Relaxed structures: Ga2Al2BP5

Biaxial strain was applied to Ga2Al2BP5 in the (10-10) plane. Positive strain is tensile. Indices refer to the conventional cell of the ordered crystal (R3m). The atoms and the rest of the lattice relaxed, so that the only stress is the imposed one.

Ga2Al2BP5 (R3m), relaxed in r2SCAN:
{"group": "R3m", "cell": {"a": 3.743, "c": 46.251}, "sites": [["Al", "3a", 0, 0, 0.1961], ["Al", "3a", 0, 0, 0.599], ["B", "3a", 0, 0, 0.8013], ["Ga", "3a", 0, 0, 0.0017], ["Ga", "3a", 0, 0, 0.4038], ["P", "3a", 0, 0, 0.0524], ["P", "3a", 0, 0, 0.2471], ["P", "3a", 0, 0, 0.4547], ["P", "3a", 0, 0, 0.65], ["P", "3a", 0, 0, 0.844]]}

Ga2Al2BP5 (R3m), relaxed in PBEsol:
{"group": "R3m", "cell": {"a": 3.728, "c": 46.217}, "sites": [["Al", "3a", 0, 0, 0.196], ["Al", "3a", 0, 0, 0.5991], ["B", "3a", 0, 0, 0.8011], ["Ga", "3a", 0, 0, 0.0018], ["Ga", "3a", 0, 0, 0.4041], ["P", "3a", 0, 0, 0.0524], ["P", "3a", 0, 0, 0.2469], ["P", "3a", 0, 0, 0.4549], ["P", "3a", 0, 0, 0.6501], ["P", "3a", 0, 0, 0.8436]]}

Ga2Al2BP5 (R3m), +0.5% biaxial strain in the (10-10) plane, relaxed in r2SCAN:
{"group": "Cm", "cell": {"a": 6.463, "b": 3.762, "c": 15.639, "beta": 97.82}, "sites": [["Al", "2a", 0.0993, 0.5, 0.7971], ["Al", "2a", 0.1961, 0, 0.5882], ["B", "2a", 0.3005, 0.5, 0.4041], ["Ga", "2a", 0.0023, 0, 0.0051], ["Ga", "2a", 0.4047, 0, 0.2117], ["P", "2a", 0.0525, 0, 0.157], ["P", "2a", 0.1498, 0.5, 0.9498], ["P", "2a", 0.2465, 0, 0.741], ["P", "2a", 0.3432, 0.5, 0.5318], ["P", "2a", 0.4551, 0, 0.3641]]}

Ga2Al2BP5 (R3m), +0.5% biaxial strain in the (10-10) plane, relaxed in PBEsol:
{"group": "Cm", "cell": {"a": 6.436, "b": 3.747, "c": 15.626, "beta": 97.78}, "sites": [["Al", "2a", 0.0994, 0.5, 0.7974], ["Al", "2a", 0.1961, 0, 0.588], ["B", "2a", 0.3004, 0.5, 0.4034], ["Ga", "2a", 0.0025, 0, 0.0057], ["Ga", "2a", 0.4049, 0, 0.2123], ["P", "2a", 0.0524, 0, 0.1572], ["P", "2a", 0.1499, 0.5, 0.9501], ["P", "2a", 0.2463, 0, 0.7406], ["P", "2a", 0.3429, 0.5, 0.5307], ["P", "2a", 0.4552, 0, 0.3646]]}

Ga2Al2BP5 (R3m), +1% biaxial strain in the (10-10) plane, relaxed in r2SCAN:
{"group": "Cm", "cell": {"a": 6.444, "b": 3.781, "c": 15.711, "beta": 97.66}, "sites": [["Al", "2a", 0.0996, 0.5, 0.7971], ["Al", "2a", 0.1961, 0, 0.5882], ["B", "2a", 0.2998, 0.5, 0.4043], ["Ga", "2a", 0.003, 0, 0.0052], ["Ga", "2a", 0.4056, 0, 0.2118], ["P", "2a", 0.0526, 0, 0.1569], ["P", "2a", 0.1497, 0.5, 0.9497], ["P", "2a", 0.2459, 0, 0.7409], ["P", "2a", 0.3424, 0.5, 0.5317], ["P", "2a", 0.4554, 0, 0.3641]]}

Ga2Al2BP5 (R3m), +1% biaxial strain in the (10-10) plane, relaxed in PBEsol:
{"group": "Cm", "cell": {"a": 6.415, "b": 3.765, "c": 15.698, "beta": 97.61}, "sites": [["Al", "2a", 0.0997, 0.5, 0.7974], ["Al", "2a", 0.1962, 0, 0.588], ["B", "2a", 0.2998, 0.5, 0.4036], ["Ga", "2a", 0.0032, 0, 0.0057], ["Ga", "2a", 0.4057, 0, 0.2124], ["P", "2a", 0.0525, 0, 0.1572], ["P", "2a", 0.1497, 0.5, 0.9499], ["P", "2a", 0.2457, 0, 0.7405], ["P", "2a", 0.3421, 0.5, 0.5306], ["P", "2a", 0.4555, 0, 0.3646]]}

Ga2Al2BP5 (R3m), +1.5% biaxial strain in the (10-10) plane, relaxed in r2SCAN:
{"group": "Cm", "cell": {"a": 6.426, "b": 3.799, "c": 15.783, "beta": 97.51}, "sites": [["Al", "2a", 0.0998, 0.5, 0.7971], ["Al", "2a", 0.196, 0, 0.5882], ["B", "2a", 0.299, 0.5, 0.4045], ["Ga", "2a", 0.0036, 0, 0.0052], ["Ga", "2a", 0.4065, 0, 0.2119], ["P", "2a", 0.0527, 0, 0.1569], ["P", "2a", 0.1496, 0.5, 0.9496], ["P", "2a", 0.2454, 0, 0.7408], ["P", "2a", 0.3416, 0.5, 0.5316], ["P", "2a", 0.4557, 0, 0.3641]]}

Ga2Al2BP5 (R3m), +1.5% biaxial strain in the (10-10) plane, relaxed in PBEsol:
{"group": "Cm", "cell": {"a": 6.395, "b": 3.784, "c": 15.769, "beta": 97.45}, "sites": [["Al", "2a", 0.1, 0.5, 0.7975], ["Al", "2a", 0.1962, 0, 0.588], ["B", "2a", 0.2993, 0.5, 0.4038], ["Ga", "2a", 0.0038, 0, 0.0058], ["Ga", "2a", 0.4066, 0, 0.2126], ["P", "2a", 0.0525, 0, 0.1571], ["P", "2a", 0.1495, 0.5, 0.9498], ["P", "2a", 0.2451, 0, 0.7403], ["P", "2a", 0.3413, 0.5, 0.5305], ["P", "2a", 0.4558, 0, 0.3646]]}

Ga2Al2BP5 (R3m), +1.5% biaxial strain in the (10-10) plane, other dimensions held, relaxed in r2SCAN:
{"group": "Cm", "cell": {"a": 6.484, "b": 3.799, "c": 15.797, "beta": 97.86}, "sites": [["Al", "2a", 0.3035, 0.5, 0.4119], ["Al", "2a", 0.4005, 0, 0.203], ["B", "2a", 0.2003, 0, 0.5953], ["Ga", "2a", 0.0945, 0.5, 0.7883], ["Ga", "2a", 0.4972, 0.5, 0.995], ["P", "2a", 0.0446, 0.5, 0.6359], ["P", "2a", 0.1572, 0, 0.4681], ["P", "2a", 0.2541, 0.5, 0.2591], ["P", "2a", 0.3505, 0, 0.0503], ["P", "2a", 0.4476, 0.5, 0.8431]]}

Ga2Al2BP5 (R3m), +1.5% biaxial strain in the (10-10) plane, other dimensions held, relaxed in PBEsol:
{"group": "Cm", "cell": {"a": 6.457, "b": 3.784, "c": 15.784, "beta": 97.84}, "sites": [["Al", "2a", 0.3033, 0.5, 0.4121], ["Al", "2a", 0.4004, 0, 0.2027], ["B", "2a", 0.2001, 0, 0.596], ["Ga", "2a", 0.0945, 0.5, 0.7877], ["Ga", "2a", 0.4971, 0.5, 0.9944], ["P", "2a", 0.0445, 0.5, 0.6354], ["P", "2a", 0.1573, 0, 0.4692], ["P", "2a", 0.2544, 0.5, 0.2595], ["P", "2a", 0.3506, 0, 0.0501], ["P", "2a", 0.4478, 0.5, 0.8428]]}
